Crystal record: Mo3Pt5 (Pm)

Mo3Pt5 was built from Mo3Ru5 (Pm; itself made from Ru by substitution) by replacing Ru by Pt.

How was it computed?
We optimised the atoms and lattice with plane-wave PBEsol in VASP, keeping the symmetry. For comparison we relaxed it with the machine-learned potential PET-OMAD-S.

Computing times, on virtual CPUs of a shared server
Method | k-points | One run
PBEsol (VASP) | 8×13×4 | 5 min on 2 CPUs
PET-OMAD-S | n/a | under 1 s on 1 CPU
One run is the wall time to compute the 8-atom cell from scratch, at fixed geometry with those k-points, plus any analysis of its bands, orbitals and charges, which differs between methods.

The density of states is a broadened average over interpolated bands, and can be 20% or more from the value at the Fermi level itself.

What does the calculation predict?
Property | Method and value
Formation energy (eV/atom) | PBEsol gives −0.170, PET-OMAD-S gives −0.161
Volume per atom (Å³) | PBEsol gives 15.06, PET-OMAD-S gives 15.03
Bulk modulus (GPa) | PET-OMAD-S gives 271
Density of states within 0.4 eV of E_F (states/eV per atom) | PBEsol gives 0.90

It has no band gap in PBEsol, and the states at the Fermi level are mainly Pt d and Mo d.

What is known of its stability?
At 0 K, PET-OMAD-S finds no imaginary vibration in a supercell of 64 atoms.

Where are the atoms?
The crystal is monoclinic (Pm). Its primitive cell in POSCAR format:
Mo3Pt5
1.0
4.8064 0 0.03
0 2.7374 0
-1.545 0 9.1456
Mo Pt
3 5
Direct
0.9989 0 0.0022
0.75 0.5 0.7444
0.5047 0.5 0.9997
0.4988 0 0.5036
0.2456 0.5 0.2418
0.2598 0 0.7618
0.9966 0.5 0.5025
0.7456 0 0.2441